Computed properties of Li2Al2GeO6 (C2/m)

This crystal was derived from Ag2Al2GeO6 (C2/m) by replacing Ag by Li.

Method
We optimised the atoms and lattice with plane-wave PBEsol in Quantum ESPRESSO, keeping the symmetry. We then ran the hybrid HSE06 (VASP) and r2SCAN (VASP) on the result. For comparison we relaxed it with the machine-learned potential SevenNet-l3i5.

Computing times, on virtual CPUs of a shared Intel Xeon server
Method | k-points | One run
PBEsol (Quantum ESPRESSO) | 8×8×6 | 1.9 min on 8 CPUs
r2SCAN (VASP) | 8×8×6 | not given
HSE06 (VASP) | 5×5×3 | not given
RPA@r2SCAN (VASP) | n/a | not given
HSE06+BSE (VASP) | 7×7×5 | not given
SevenNet-l3i5 | n/a | 1.1 s on 1 CPU
One run is the wall time to compute the 11-atom cell from scratch, at fixed geometry with those k-points, plus any analysis of its bands, orbitals and charges, which differs between methods. The time of a method with +BSE in its name includes its semilocal bands and screening, but not the run whose gap it borrows. The RPA's time for a cell covers about twenty starts of its program, on the primitive cell and several k-meshes, which count as one run.

The cell's proportions changed by 23% as it relaxed.

Structure
Monoclinic, C2/m (No. 12), with a = 4.891 Å, b = 8.456 Å, c = 5.092 Å, β = 108.2°
O 4i (0.259, 0, 0.295), 8j (0.270, 0.330, 0.290)
Al 4h (0, 0.335, 1/2)
Ge 2c (0, 0, 1/2)
Li 4g (0, 0.171, 0)

Li has 6 O at 2.12 to 2.18 Å; Al has 6 O at 1.90 to 1.94 Å; Ge has 6 O at 1.88 to 1.93 Å.

Stability
At 0 K, SevenNet-l3i5 finds no imaginary vibration at the zone centre. The RPA's numerical error is about 5 meV per atom in a crystal with a clear gap and 15 in one without, or at times three times that, so it doesn't resolve smaller differences. In RPA@r2SCAN (VASP), at the PBEsol geometry and so with some strain energy, this crystal's formation energy from the elements is −2.702 eV/atom.

Properties
Property | Method and value
Band gap (eV) | PBEsol gives 4.79, HSE06 gives 6.74, r2SCAN gives 5.60
Formation energy (eV/atom) | PBEsol gives −2.497, SevenNet-l3i5 gives −2.417
Volume per atom (Å³) | PBEsol gives 9.09, SevenNet-l3i5 gives 9.40
Bulk modulus (GPa) | SevenNet-l3i5 gives 113
Harmonic-mean electron mass (m_e) | r2SCAN gives 0.549
Harmonic-mean hole mass (m_e) | r2SCAN gives 2.05

In PBEsol the gap is indirect; the valence edge is mainly O p. Excitons were added by the Bethe-Salpeter equation (HSE06+BSE, in VASP), on r2SCAN bands moved rigidly to the gap of HSE06. In tests, such excitons' binding energies lay 10 to 90% above those of published calculations. The ions are held still. In a polar crystal their screening weakens the real binding, at times severalfold if it is well under 1 eV. The equation's k-mesh and limited bands can put its refractive index 5% off, or 10% near the absorption edge. HSE06's gap is often 1 to 3 eV too narrow in a wide-gap crystal, and about 1 eV in a thin film, which puts the excitons too low by as much, and an index up to 15% too high. In HSE06+BSE, the lowest direct exciton's binding energy is 1.07 eV, the lowest bright exciton's energy is 6.03 eV and the mean refractive index at 589 nm is 1.79. The binding energy counts from the smallest direct gap, and that exciton is dark or weak.